Computed properties of Ba2NiAs2 (I4/mmm)

Ba2NiAs2 was built from Ba2NiN2 (I4/mmm) by replacing N by As.

Method
VASP relaxed the cell in r2SCAN, with PBE PAW potentials (Ni, As, Ba_sv_GW), a 520 eV cutoff, Gaussian smearing of 0.1 eV. That geometry also served for PBEsol+SOC (VASP). A copy was also relaxed with PBEsol (GPAW).

Computing times, on virtual CPUs of a shared Intel Xeon server
Method | k-points | One run
r2SCAN (VASP) | 8×8×8 | not given
r2SCAN (GPAW) | 8×8×8 | 62 min on 8 CPUs
PBEsol (GPAW) | 8×8×8 | 11 min on 8 CPUs
PBEsol+SOC (VASP) | 8×8×8 | not given
r2SCAN+rVV10 (VASP) | 8×8×8 | not given
mTASK (VASP) | 8×8×8 | not given
HSE06 (VASP) | 8×8×8 | not given
PBEsol+DMFT (w2dynamics) | 8×8×8 | not given
One run is the wall time to compute the 5-atom cell from scratch, at fixed geometry with those k-points, plus any analysis of its bands, orbitals and charges, which differs between methods. HSE06 (VASP) takes its exact exchange from every second k-point along each axis. DMFT's k-points and times are for primitive cells, which can have fewer atoms, and one run covers its bands and all the iterations of its loop.

A machine-learned potential finds that this structure, once disturbed, distorts and gains at least 16 meV per atom. r2SCAN tends to overstate a metal's moments. The density of states is a broadened average over interpolated bands, and can be 20% or more from the value at the Fermi level itself. The spins were started parallel, and another order may lie lower.

Structure
The crystal is tetragonal (I4/mmm). Its primitive cell in extended XYZ format, in Å:
5
Lattice="-4.7274 0 0 0 4.7274 0 2.3637 -2.3637 -7.6585" pbc="T T T"
As -2.364 2.364 -5.453
As 0 0 -2.206
Ni 0 0 0
Ba -2.364 2.364 -2.156
Ba 0 0 -5.503

Stability
At 0 K, the machine-learned potential PET-OMat-S finds almost no stiffness against one strain.

Properties
Property | Method and value
Formation energy (eV/atom) | r2SCAN gives −0.839, PBEsol gives −0.574
Spin moment per atom (μB) | r2SCAN gives 0.39, PBEsol gives 0.17, PBEsol+SOC gives 0.22
Volume per atom (Å³) | r2SCAN gives 34.23, PBEsol gives 31.97
Density of states at E_F (states/eV per atom) | r2SCAN gives 0.34, PBEsol gives 0.89, PBEsol+SOC gives 0.94

It has no band gap in r2SCAN, and the states at the Fermi level are mainly Ni d. mTASK in the program VASP disagrees on the band gap, giving 0.39 eV. Dynamical mean-field theory (PBEsol+DMFT in w2dynamics; U = 8.9 eV and J = 0.93 eV on Ni d; a static U of 2 eV on As p) describes the paramagnet at 600 K. Such results depend on U and J, and some true Mott insulators stay metals. The paramagnet is a metal whose carriers scatter off the localised d electrons of Ni, so no mass enhancement is given. It has unscreened d moments of up to 1.0 μB.